Relaxed structures: In5BP6

In In5BP6, every In atom was replaced by Al or Sb. Each began in the structure of In5BP6, and the atoms and the lattice relaxed within its symmetry.

In5BP6 (C2/m), unstable to distortion according to a learned potential, relaxed in TM (VASP):
{"group": "C2/m", "cell": {"a": 19.319, "b": 3.774, "c": 6.668, "beta": 109.58}, "sites": [["B", "2d", 0, 0.5, 0.5], ["In", "2a", 0, 0, 0], ["In", "4i", 0.1641, 0.5, 0.3604], ["In", "4i", 0.1653, 0, 0.8232], ["P", "4i", 0.0632, 0.5, 0.7958], ["P", "4i", 0.0724, 0, 0.4039], ["P", "4i", 0.2382, 0, 0.2353]]}

In5BP6 (C2/m), unstable to distortion according to a learned potential, relaxed in r2SCAN (GPAW):
{"group": "C2/m", "cell": {"a": 19.654, "b": 3.85, "c": 6.755, "beta": 109.65}, "sites": [["B", "2d", 0, 0.5, 0.5], ["In", "2a", 0, 0, 0], ["In", "4i", 0.1609, 0, 0.5], ["In", "4i", 0.1703, 0.5, 0.9848], ["P", "4i", 0.0611, 0.5, 0.3332], ["P", "4i", 0.0829, 0, 0.7801], ["P", "4i", 0.2426, 0, 0.2533]]}

In5BP6 (C2/m), unstable to distortion according to a learned potential, relaxed in AM05 (SIESTA):
{"group": "C2/m", "cell": {"a": 19.416, "b": 3.785, "c": 6.72, "beta": 109.11}, "sites": [["B", "2d", 0, 0.5, 0.5], ["In", "2a", 0, 0, 0], ["In", "4i", 0.1642, 0.5, 0.3626], ["In", "4i", 0.1652, 0, 0.8259], ["P", "4i", 0.0631, 0.5, 0.7964], ["P", "4i", 0.0704, 0, 0.4057], ["P", "4i", 0.2385, 0, 0.2356]]}

Al5BP6 (C2/m), unstable to distortion according to a learned potential, relaxed in TM (VASP):
{"group": "C2/m", "cell": {"a": 18.246, "b": 3.487, "c": 6.14, "beta": 109.47}, "sites": [["Al", "2a", 0, 0, 0], ["Al", "4i", 0.1608, 0, 0.8144], ["Al", "4i", 0.1742, 0.5, 0.3753], ["B", "2d", 0, 0.5, 0.5], ["P", "4i", 0.0652, 0.5, 0.8213], ["P", "4i", 0.0838, 0, 0.3972], ["P", "4i", 0.24, 0, 0.2241]]}

Al5BP6 (C2/m), unstable to distortion according to a learned potential, relaxed in AM05 (SIESTA):
{"group": "C2/m", "cell": {"a": 18.185, "b": 3.497, "c": 6.188, "beta": 109.22}, "sites": [["Al", "2a", 0, 0, 0], ["Al", "4i", 0.1633, 0, 0.817], ["Al", "4i", 0.1711, 0.5, 0.3742], ["B", "2d", 0, 0.5, 0.5], ["P", "4i", 0.0667, 0.5, 0.8247], ["P", "4i", 0.0795, 0, 0.4027], ["P", "4i", 0.2389, 0, 0.2284]]}

Sb5BP6 (C2/m), relaxed in TM (VASP):
{"group": "C2/m", "cell": {"a": 22.263, "b": 3.866, "c": 6.076, "beta": 105.73}, "sites": [["B", "2d", 0, 0.5, 0.5], ["P", "4i", 0.0515, 0.5, 0.7863], ["P", "4i", 0.097, 0, 0.3873], ["P", "4i", 0.2279, 0.5, 0.732], ["Sb", "2a", 0, 0, 0], ["Sb", "4i", 0.1601, 0, 0.8305], ["Sb", "4i", 0.1663, 0.5, 0.3032]]}

Sb5BP6 (C2/m), relaxed in r2SCAN (GPAW):
{"group": "C2/m", "cell": {"a": 23.355, "b": 3.959, "c": 6.19, "beta": 103.69}, "sites": [["B", "2d", 0, 0.5, 0.5], ["P", "4i", 0.0472, 0.5, 0.7734], ["P", "4i", 0.1049, 0, 0.332], ["P", "4i", 0.2172, 0.5, 0.6812], ["Sb", "2a", 0, 0, 0], ["Sb", "4i", 0.1499, 0, 0.7593], ["Sb", "4i", 0.1719, 0.5, 0.2625]]}

Sb5BP6 (C2/m), relaxed in AM05 (SIESTA):
{"group": "C2/m", "cell": {"a": 22.055, "b": 3.895, "c": 6.194, "beta": 105.83}, "sites": [["B", "2d", 0, 0.5, 0.5], ["P", "4i", 0.0524, 0.5, 0.7895], ["P", "4i", 0.0939, 0, 0.3967], ["P", "4i", 0.2301, 0.5, 0.7347], ["Sb", "2a", 0, 0, 0], ["Sb", "4i", 0.1617, 0, 0.839], ["Sb", "4i", 0.1648, 0.5, 0.31]]}

Sb5BP6 (C2/m), held on the lattice of In5BP6, relaxed in PBEsol (VASP):
{"group": "C2/m", "cell": {"a": 19.333, "b": 3.776, "c": 6.691, "beta": 109.37}, "sites": [["B", "2d", 0, 0.5, 0.5], ["P", "4i", 0.0582, 0.5, 0.8018], ["P", "4i", 0.0728, 0, 0.438], ["P", "4i", 0.2447, 0.5, 0.7186], ["Sb", "2a", 0, 0, 0], ["Sb", "4i", 0.1567, 0.5, 0.3265], ["Sb", "4i", 0.163, 0, 0.8314]]}

Sb5BP6 (C2/m), held on the lattice of In5BP6, relaxed in TM (VASP):
{"group": "C2/m", "cell": {"a": 19.321, "b": 3.774, "c": 6.667, "beta": 109.58}, "sites": [["B", "2d", 0, 0.5, 0.5], ["P", "4i", 0.058, 0.5, 0.8008], ["P", "4i", 0.0741, 0, 0.438], ["P", "4i", 0.2436, 0.5, 0.7155], ["Sb", "2a", 0, 0, 0], ["Sb", "4i", 0.1555, 0.5, 0.3249], ["Sb", "4i", 0.1635, 0, 0.8309]]}

Sb5BP6 (C2/m), held on the lattice of In5BP6, relaxed in AM05 (SIESTA):
{"group": "C2/m", "cell": {"a": 19.416, "b": 3.785, "c": 6.72, "beta": 109.12}, "sites": [["B", "2d", 0, 0.5, 0.5], ["P", "4i", 0.0588, 0.5, 0.8049], ["P", "4i", 0.0707, 0, 0.4403], ["P", "4i", 0.2455, 0.5, 0.7198], ["Sb", "2a", 0, 0, 0], ["Sb", "4i", 0.1567, 0.5, 0.3279], ["Sb", "4i", 0.163, 0, 0.8324]]}
